Tetragonal Pd5Pt3Si4 from first principles

This crystal was built from Pt2Si (I4/mmm) by replacing 62.5% of the Pt by Pd in an ordered pattern.

How was it computed?
Structure relaxed by r2SCAN in our DFT code. Relaxed separately: the hybrid HSE06 (our DFT code), PBEsol (our DFT code) and the machine-learned potential MACE-MPA-0.

Computing times, on virtual CPUs of a shared AMD EPYC server
Method | k-points | One run
r2SCAN (our DFT code) | 6×6×6 | 91 s on 1 CPU
r2SCAN (VASP) | 6×6×6 | not given
PBEsol (our DFT code) | 6×6×6 | 53 s on 1 CPU
TPSS (VASP) | 6×6×6 | not given
TM (VASP) | 6×6×6 | not given
HSE06 (our DFT code) | 6×6×6 | 66 s on 8 CPUs
HISS (our DFT code) | 6×6×6 | 74 s on 8 CPUs
MACE-MPA-0 | n/a | under 1 s on 1 CPU
One run is the wall time to compute the 12-atom cell from scratch, at fixed geometry with those k-points, plus any analysis of its bands, orbitals and charges, which differs between methods.

HSE06 tends to make a metal's bands too wide and its moments too large, so a GGA is often nearer to measurement. The density of states is a broadened average over interpolated bands, and can be 20% or more from the value at the Fermi level itself.

Where are the atoms?
The crystal is tetragonal, I-42m (No. 121), with a = 5.601 Å, c = 11.742 Å. Its sites are Si 8i (0.247, 0.247, 0.1257); Pd 4c (0, 1/2, 0), 4e (0, 0, 0.2527), 2b (0, 0, 1/2); Pt 2a (0, 0, 0), 4d (0, 1/2, 1/4).

What is known of its stability?
At 0 K, r2SCAN finds no imaginary vibration at the zone centre. Its r2SCAN energy of mixing from Pt2Si and Pd2Si in the I4/mmm structure is −19 meV/atom.

What does the calculation predict?
Property | r2SCAN | HSE06 | PBEsol | MACE-MPA-0
Formation energy (eV/atom) | −0.702 | −0.810 | −0.715 | −0.681
Volume per atom (Å³) | 15.35 | 15.26 | 15.14 | 15.65
Bulk modulus (GPa) | n/a | 193 | 199 | 157
Density of states within 0.4 eV of E_F (states/eV per atom) | 0.36 | 0.27 | 0.36 | n/a
Shear modulus (GPa) | n/a | 64 | 55 | 48
Debye temperature from elasticity (K) | n/a | 323 | 300 | 281

It has no band gap in r2SCAN. It has none in HSE06 or HISS either.